MgAl2PbO6 (R3)

MgAl2PbO6 was built from MgAl2SnO6 (R3) by replacing Sn by Ge, then replacing Ge by Pb.

We optimised the atoms and lattice with plane-wave r2SCAN in VASP, keeping the symmetry. For comparison we relaxed it with the hybrid HSE06 (VASP) and PBEsol (VASP).

Computing times, on virtual CPUs of a shared Intel Xeon server
Method | k-points | One run
r2SCAN (VASP) | 7×7×7 | 4.3 min on 1 CPU
PBEsol (VASP) | 7×7×7 | 2.4 min on 1 CPU
mBJ (VASP) | 7×7×7 | 4.4 min on 1 CPU
DD-PBE0 (VASP) | 4×4×4 | 6.7 min on 16 CPUs
HSE06 (VASP) | 3×3×3 | 2.2 min on 16 CPUs
RPA@r2SCAN (VASP) | n/a | 51 min on 16 CPUs
One run is the wall time to compute the 10-atom cell from scratch, at fixed geometry with those k-points, plus any analysis of its bands, orbitals and charges, which differs between methods. One run of DD-PBE0 (VASP) leaves out the run for its permittivity. Semilocal runs correct the energies, forces and stresses of HSE06 (VASP) for a coarse k-mesh, and a single run's time leaves them out. The RPA's time for a cell covers about twenty starts of its program, on the primitive cell and several k-meshes, which count as one run.

Spin-orbit coupling is left out of the properties listed below, though the crystal holds Pb. The HSE06 k-mesh is coarse, which can put its gap about 0.05 eV off.

data_MgAl2PbO6
_symmetry_space_group_name_H-M 'R3'
_symmetry_Int_Tables_number 146
_cell_length_a 5.091
_cell_length_b 5.091
_cell_length_c 13.358
_cell_angle_alpha 90
_cell_angle_beta 90
_cell_angle_gamma 120
loop_
_atom_site_label
_atom_site_fract_x
_atom_site_fract_y
_atom_site_fract_z
O1 0.3188 0.0569 0.1142
O2 0.2894 0.3438 0.2832
Mg1 0 0 0.999
Al1 0 0 0.2157
Al2 0 0 0.7066
Pb1 0 0 0.4914

Mg has 6 O at 2.06 to 2.15 Å; Al has 6 O at 1.86 to 2.02 Å; Pb has 6 O at 2.11 to 2.28 Å.

At 0 K, PBEsol finds no imaginary vibration at the zone centre. The RPA's numerical error is about 5 meV per atom in a crystal with a clear gap and 15 in one without, or at times three times that, so it doesn't resolve smaller differences. In RPA@r2SCAN (VASP), at the r2SCAN geometry, this crystal's formation energy from the elements is −2.555 eV/atom.

Property | r2SCAN | HSE06 | PBEsol
Band gap (eV) | 1.88 | 3.07 | 1.42
Formation energy (eV/atom) | −2.549 | −2.360 | −2.382
Volume per atom (Å³) | 9.99 | 9.95 | 10.05
Mean static permittivity | n/a | n/a | 13.5
Bulk modulus (GPa) | 187 | n/a | 176
Harmonic-mean electron mass (m_e) | 0.375 | 0.390 | 0.321

In r2SCAN the gap is nearly direct; the valence edge is mainly O p; the conduction edge is mainly O p and Pb s.